Relaxed structures: Ba2PdO3

In Ba2PdO3, a fraction x of the Ba atoms was replaced by Ca. Every composition used one cell of 12 atoms with 4 of these sites, and the atoms and the lattice relaxed.

Ba2PdO3 (started in Immm), relaxed in vdW-DF-cx (SIESTA):
{"group": "C2/m", "cell": {"a": 5.597, "b": 13.298, "c": 3.812, "beta": 132.92}, "sites": [["Ba", "4g", 0, 0.3547, 0], ["O", "2d", 0, 0.5, 0.5], ["O", "4g", 0, 0.1552, 0], ["Pd", "2a", 0, 0, 0]]}

Ba3CaPd2O6 (C2), relaxed in PBEsol (VASP):
{"group": "C2", "cell": {"a": 5.464, "b": 12.916, "c": 5.463, "beta": 93.58}, "sites": [["Ba", "2a", 0, 0.3501, 0], ["Ba", "2b", 0, 0.1442, 0.5], ["Ba", "2b", 0, 0.8529, 0.5], ["Ca", "2a", 0, 0.6449, 0], ["O", "2a", 0, 0.1511, 0], ["O", "2a", 0, 0.8322, 0], ["O", "2b", 0, 0.343, 0.5], ["O", "2b", 0, 0.6585, 0.5], ["O", "4c", 0.2112, 0.5134, 0.211], ["Pd", "2a", 0, 0.9955, 0], ["Pd", "2b", 0, 0.5007, 0.5]]}

Ba3CaPd2O6 (C2), relaxed in vdW-DF-cx (SIESTA):
{"group": "C2", "cell": {"a": 5.487, "b": 13.048, "c": 5.488, "beta": 94.04}, "sites": [["Ba", "2a", 0, 0.3502, 0], ["Ba", "2b", 0, 0.1441, 0.5], ["Ba", "2b", 0, 0.8538, 0.5], ["Ca", "2a", 0, 0.6449, 0], ["O", "2a", 0, 0.1509, 0], ["O", "2a", 0, 0.8317, 0], ["O", "2b", 0, 0.3432, 0.5], ["O", "2b", 0, 0.6585, 0.5], ["O", "4c", 0.2116, 0.5133, 0.2114], ["Pd", "2a", 0, 0.9953, 0], ["Pd", "2b", 0, 0.5008, 0.5]]}

BaCaPdO3 (C2/c), unstable to distortion according to a learned potential, relaxed in PBEsol (VASP):
{"group": "C2/c", "cell": {"a": 5.349, "b": 12.677, "c": 5.386, "beta": 96.58}, "sites": [["Ba", "4e", 0, 0.0993, 0.25], ["Ca", "4e", 0, 0.3959, 0.25], ["O", "4d", 0.25, 0.25, 0.5], ["O", "4e", 0, 0.1001, 0.75], ["O", "4e", 0, 0.421, 0.75], ["Pd", "4e", 0, 0.2566, 0.75]]}

BaCaPdO3 (C2/c), unstable to distortion according to a learned potential, relaxed in vdW-DF-cx (SIESTA):
{"group": "C2/c", "cell": {"a": 5.373, "b": 12.798, "c": 5.405, "beta": 97.07}, "sites": [["Ba", "4e", 0, 0.0992, 0.25], ["Ca", "4e", 0, 0.3951, 0.25], ["O", "4d", 0.25, 0.25, 0.5], ["O", "4e", 0, 0.1004, 0.75], ["O", "4e", 0, 0.4214, 0.75], ["Pd", "4e", 0, 0.2568, 0.75]]}

BaCa3Pd2O6 (C2), unstable to distortion according to a learned potential, relaxed in PBEsol (VASP):
{"group": "C2", "cell": {"a": 5.227, "b": 12.438, "c": 5.235, "beta": 96.58}, "sites": [["Ba", "2b", 0, 0.8531, 0.5], ["Ca", "2a", 0, 0.3515, 0], ["Ca", "2a", 0, 0.6498, 0], ["Ca", "2b", 0, 0.1492, 0.5], ["O", "2a", 0, 0.1651, 0], ["O", "2a", 0, 0.8363, 0], ["O", "2b", 0, 0.3293, 0.5], ["O", "2b", 0, 0.655, 0.5], ["O", "4c", 0.2075, 0.507, 0.2077], ["Pd", "2a", 0, 0.0009, 0], ["Pd", "2b", 0, 0.4956, 0.5]]}

BaCa3Pd2O6 (C2), unstable to distortion according to a learned potential, relaxed in vdW-DF-cx (SIESTA):
{"group": "C2", "cell": {"a": 5.243, "b": 12.541, "c": 5.252, "beta": 97.12}, "sites": [["Ba", "2b", 0, 0.8531, 0.5], ["Ca", "2a", 0, 0.3517, 0], ["Ca", "2a", 0, 0.6501, 0], ["Ca", "2b", 0, 0.1482, 0.5], ["O", "2a", 0, 0.1654, 0], ["O", "2a", 0, 0.8362, 0], ["O", "2b", 0, 0.3288, 0.5], ["O", "2b", 0, 0.6547, 0.5], ["O", "4c", 0.2087, 0.5076, 0.2089], ["Pd", "2a", 0, 0.0011, 0], ["Pd", "2b", 0, 0.4955, 0.5]]}

Ca2PdO3 (Immm), relaxed in r2SCAN (VASP):
{"group": "Immm", "cell": {"a": 3.288, "b": 3.924, "c": 12.282}, "sites": [["Ca", "4i", 0, 0, 0.3508], ["O", "2d", 0, 0.5, 0], ["O", "4i", 0, 0, 0.1653], ["Pd", "2a", 0, 0, 0]]}

Ca2PdO3 (started in Immm), relaxed in vdW-DF-cx (SIESTA):
{"group": "C2/m", "cell": {"a": 5.103, "b": 12.254, "c": 3.267, "beta": 129.81}, "sites": [["Ca", "4g", 0, 0.3509, 0], ["O", "2d", 0, 0.5, 0.5], ["O", "4g", 0, 0.1657, 0], ["Pd", "2a", 0, 0, 0]]}
